Relaxed structures: TiNbMoGa

In TiNbMoGa, a fraction x of the Ti atoms was replaced by Sc. Every composition used one cell of 12 atoms with 3 of these sites, and the atoms and the lattice relaxed.

TiNbMoGa (Cmm2), relaxed in r2SCAN (our DFT code):
{"group": "Cmm2", "cell": {"a": 4.631, "b": 4.632, "c": 6.018}, "sites": [["Ga", "2b", 0, 0.5, 0.751], ["Mo", "2b", 0, 0.5, 0.2412], ["Nb", "2a", 0, 0, 0.4875], ["Ti", "2a", 0, 0, 0.9993]]}

TiNbMoGa (started in Cmm2), relaxed in PBEsol (our DFT code) (doubtful: it relaxed to a cell whose proportions differ from the given one's by over 8%):
{"group": "P4mm", "cell": {"a": 3.251, "c": 5.966}, "sites": [["Ga", "1b", 0.5, 0.5, 0.2487], ["Mo", "1b", 0.5, 0.5, 0.7594], ["Nb", "1a", 0, 0, 0.5121], ["Ti", "1a", 0, 0, 0.0008]]}

TiNbMoGa (started in Cmm2), relaxed in r2SCAN+SOC (our DFT code):
{"group": "P4mm", "cell": {"a": 3.275, "c": 6.018}, "sites": [["Ga", "1b", 0.5, 0.5, 0.249], ["Mo", "1b", 0.5, 0.5, 0.7588], ["Nb", "1a", 0, 0, 0.5124], ["Ti", "1a", 0, 0, 0.0008]]}

TiNbMoGa (Cmm2), relaxed in MS-PBEl (VASP):
{"group": "Cmm2", "cell": {"a": 4.63, "b": 4.637, "c": 6.001}, "sites": [["Ga", "2b", 0, 0.5, 0.75], ["Mo", "2b", 0, 0.5, 0.2422], ["Nb", "2a", 0, 0, 0.4879], ["Ti", "2a", 0, 0, 0.9988]]}

TiNbMoGa (Cmm2), relaxed in HSE03 (our DFT code):
{"group": "Cmm2", "cell": {"a": 4.614, "b": 4.616, "c": 6.038}, "sites": [["Ga", "2b", 0, 0.5, 0.7503], ["Mo", "2b", 0, 0.5, 0.241], ["Nb", "2a", 0, 0, 0.4851], ["Ti", "2a", 0, 0, 0.0026]]}

TiNbMoGa (Cmm2), relaxed in HSE06 (our DFT code):
{"group": "Cmm2", "cell": {"a": 4.61, "b": 4.611, "c": 6.041}, "sites": [["Ga", "2b", 0, 0.5, 0.7502], ["Mo", "2b", 0, 0.5, 0.2409], ["Nb", "2a", 0, 0, 0.4851], ["Ti", "2a", 0, 0, 0.0028]]}

ScTi2Nb3Mo3Ga3 (Cmm2), relaxed in PBEsol (our DFT code) (doubtful: it relaxed to a cell whose proportions differ from the given one's by over 8%):
{"group": "Cmm2", "cell": {"a": 4.636, "b": 13.907, "c": 6.003}, "sites": [["Ga", "2b", 0, 0.5, 0.7443], ["Ga", "4e", 0, 0.1697, 0.7473], ["Mo", "2b", 0, 0.5, 0.2499], ["Mo", "4e", 0, 0.1687, 0.2466], ["Nb", "2a", 0, 0, 0.4849], ["Nb", "4e", 0, 0.3342, 0.4884], ["Sc", "2a", 0, 0, 0.9899], ["Ti", "4e", 0, 0.3326, 0.0018]]}

ScTi2Nb3Mo3Ga3 (Cmm2), relaxed in r2SCAN+SOC (our DFT code):
{"group": "Cmm2", "cell": {"a": 4.674, "b": 14.021, "c": 6.058}, "sites": [["Ga", "2b", 0, 0.5, 0.2562], ["Ga", "4e", 0, 0.1699, 0.2533], ["Mo", "2b", 0, 0.5, 0.7487], ["Mo", "4e", 0, 0.1689, 0.7525], ["Nb", "2a", 0, 0, 0.5157], ["Nb", "4e", 0, 0.3342, 0.512], ["Sc", "2a", 0, 0, 0.0103], ["Ti", "4e", 0, 0.3325, 0.9983]]}

ScTi2Nb3Mo3Ga3 (Cmm2), relaxed in MS-PBEl (VASP):
{"group": "Cmm2", "cell": {"a": 4.671, "b": 14.019, "c": 6.064}, "sites": [["Ga", "2b", 0, 0.5, 0.7432], ["Ga", "4e", 0, 0.1708, 0.7436], ["Mo", "2b", 0, 0.5, 0.2523], ["Mo", "4e", 0, 0.1689, 0.2492], ["Nb", "2a", 0, 0, 0.4848], ["Nb", "4e", 0, 0.3346, 0.4881], ["Sc", "2a", 0, 0, 0.989], ["Ti", "4e", 0, 0.3325, 0.0029]]}

ScTi2Nb3Mo3Ga3 (Cmm2), relaxed in HSE03 (our DFT code):
{"group": "Cmm2", "cell": {"a": 4.661, "b": 13.978, "c": 6.077}, "sites": [["Ga", "2b", 0, 0.5, 0.7429], ["Ga", "4e", 0, 0.1701, 0.7457], ["Mo", "2b", 0, 0.5, 0.252], ["Mo", "4e", 0, 0.169, 0.2479], ["Nb", "2a", 0, 0, 0.4822], ["Nb", "4e", 0, 0.3343, 0.4858], ["Sc", "2a", 0, 0, 0.9911], ["Ti", "4e", 0, 0.3324, 0.005]]}

ScTi2Nb3Mo3Ga3 (Cmm2), relaxed in HSE06 (our DFT code):
{"group": "Cmm2", "cell": {"a": 4.658, "b": 13.969, "c": 6.075}, "sites": [["Ga", "2b", 0, 0.5, 0.7429], ["Ga", "4e", 0, 0.1702, 0.7456], ["Mo", "2b", 0, 0.5, 0.252], ["Mo", "4e", 0, 0.169, 0.2479], ["Nb", "2a", 0, 0, 0.4822], ["Nb", "4e", 0, 0.3344, 0.4858], ["Sc", "2a", 0, 0, 0.9911], ["Ti", "4e", 0, 0.3324, 0.005]]}

Sc2TiNb3Mo3Ga3 (Cmm2), relaxed in PBEsol (our DFT code) (doubtful: it relaxed to a cell whose proportions differ from the given one's by over 8%):
{"group": "Cmm2", "cell": {"a": 4.669, "b": 13.985, "c": 6.088}, "sites": [["Ga", "2a", 0, 0, 0.7418], ["Ga", "4e", 0, 0.3365, 0.7394], ["Mo", "2a", 0, 0, 0.2532], ["Mo", "4e", 0, 0.3359, 0.2567], ["Nb", "2b", 0, 0.5, 0.4875], ["Nb", "4e", 0, 0.1676, 0.4838], ["Sc", "4e", 0, 0.1661, 0.9937], ["Ti", "2b", 0, 0.5, 0.0071]]}

ScNbMoGa (Cmm2), relaxed in r2SCAN (our DFT code):
{"group": "Cmm2", "cell": {"a": 4.727, "b": 4.735, "c": 6.288}, "sites": [["Ga", "2b", 0, 0.5, 0.732], ["Mo", "2b", 0, 0.5, 0.2679], ["Nb", "2a", 0, 0, 0.4815], ["Sc", "2a", 0, 0, 0.9977]]}

ScNbMoGa (Cmm2), relaxed in PBEsol (our DFT code) (doubtful: it relaxed to a cell whose proportions differ from the given one's by over 8%):
{"group": "Cmm2", "cell": {"a": 4.687, "b": 4.689, "c": 6.218}, "sites": [["Ga", "2b", 0, 0.5, 0.7328], ["Mo", "2b", 0, 0.5, 0.2657], ["Nb", "2a", 0, 0, 0.4827], ["Sc", "2a", 0, 0, 0.9978]]}

ScNbMoGa (Cmm2), relaxed in r2SCAN+SOC (our DFT code):
{"group": "Cmm2", "cell": {"a": 4.726, "b": 4.736, "c": 6.288}, "sites": [["Ga", "2b", 0, 0.5, 0.268], ["Mo", "2b", 0, 0.5, 0.7321], ["Nb", "2a", 0, 0, 0.5185], ["Sc", "2a", 0, 0, 0.0024]]}

ScNbMoGa (Cmm2), relaxed in MS-PBEl (VASP):
{"group": "Cmm2", "cell": {"a": 4.726, "b": 4.733, "c": 6.313}, "sites": [["Ga", "2b", 0, 0.5, 0.7293], ["Mo", "2b", 0, 0.5, 0.2697], ["Nb", "2a", 0, 0, 0.4819], ["Sc", "2a", 0, 0, 0.9982]]}
